Trigonal MgNb2O6 from first principles

MgNb2O6 was modelled from CaV2O6 (P-31m) by replacing Ca by Mg, then replacing V by Nb.

The geometry is from HSE06 (VASP, 520 eV cutoff) under symmetry constraints. Single-point runs followed with RPA@r2SCAN (VASP). Values from r2SCAN (VASP) follow a separate relaxation.

Computing times, on virtual CPUs of a shared Intel Xeon server
Method | k-points | One run
HSE06 (VASP) | 4×4×4 | 10 min on 16 CPUs
r2SCAN (VASP) | 6×6×5 | 2 min on 1 CPU
r2SCAN+rVV10 (VASP) | 6×6×5 | 4.4 min on 1 CPU
HSE12 (VASP) | 3×3×3 | 4.9 min on 2 CPUs
G0W0@r2SCAN (VASP) | 4×4×4 | 34 min on 16 CPUs
evGW0@PBEsol (VASP) | 4×4×3 | 21 min on 16 CPUs
RPA@r2SCAN (VASP) | n/a | 40 min on 16 CPUs
G0W0+BSE (VASP) | 6×6×6 | 13 min on 16 CPUs
One run is the wall time to compute the 9-atom cell from scratch, at fixed geometry with those k-points, plus any analysis of its bands, orbitals and charges, which differs between methods. Semilocal runs correct the energies, forces and stresses of HSE06 (VASP) for a coarse k-mesh, and a single run's time leaves them out. The time of a method with +BSE in its name includes its semilocal bands and screening, but not the run whose gap it borrows. The RPA's time for a cell covers about twenty starts of its program, on the primitive cell and several k-meshes, which count as one run.

A machine-learned potential finds that this structure, once disturbed, distorts and gains at least 15 meV per atom. The RPA's numerical error is about 5 meV per atom in a crystal with a clear gap and 15 in one without, or at times three times that, so it doesn't resolve smaller differences. The HSE06 k-mesh is coarse, which can put its gap about 0.05 eV off.

The crystal is trigonal (P-31m). Its primitive cell in extended XYZ format, in Å:
9
Lattice="5.1659 0 0 -2.583 4.4738 0 0 0 4.511" pbc="T T T"
O 1.816 0 1.213
O 3.35 0 3.298
O -0.908 1.572 1.213
O -1.675 2.901 3.298
O 1.675 2.901 1.213
O 0.908 1.572 3.298
Mg 0 0 0
Nb 0 2.983 2.256
Nb 2.583 1.491 2.256

Property | Method and value
Band gap (eV) | HSE06 gives 4.76, r2SCAN gives 3.54
Formation energy (eV/atom) | HSE06 gives −2.798, r2SCAN gives −2.945, RPA@r2SCAN gives −2.793
Volume per atom (Å³) | HSE06 gives 11.58, r2SCAN gives 11.59
Harmonic-mean electron mass (m_e) | HSE06 gives 1.695, r2SCAN gives 2.040

In HSE06 the gap is indirect; the conduction edge is mainly Nb d and O p. The self-consistent evGW0@PBEsol in the program VASP gives a band gap of 5.13 eV. Excitons were added by the Bethe-Salpeter equation (G0W0+BSE, in VASP), on r2SCAN bands moved rigidly to the gap of G0W0@r2SCAN. In tests, such excitons' binding energies lay 10 to 90% above those of published calculations. The ions are held still. In a polar crystal their screening weakens the real binding, at times severalfold if it is well under 1 eV. The equation's k-mesh and limited bands can put its refractive index 5% off, or 10% near the absorption edge. Too narrow a borrowed gap puts the excitons too low by as much, and an index too high. In G0W0+BSE, the lowest direct exciton's binding energy is 0.94 eV, the lowest bright exciton's energy is 4.14 eV and the mean refractive index at 589 nm is 2.31. The binding energy counts from the smallest direct gap, and that exciton is dark or weak.

At 0 K, the machine-learned potential SevenNet-l3i5 finds it unstable, with imaginary vibration at the zone centre (down to 106i cm⁻¹).